Relaxed structures: Si

In pure Si, one Si atom in 32 was replaced by Li, B or P. All runs used one cell of 32 atoms, in which the atoms and the lattice relaxed.

Li substituting for Si in Si (Fd-3m), 1 in 32, spin-polarized, relaxed in PBE (VASP):
{"group": "I-43m", "cell": {"a": 10.966}, "sites": [["Li", "2a", 0, 0, 0], ["Si", "6b", 0, 0, 0.5], ["Si", "8c", 0.1315, 0.1315, 0.8685], ["Si", "24g", 0.0001, 0.2509, 0.7491], ["Si", "24g", 0.1241, 0.1241, 0.3748]]}
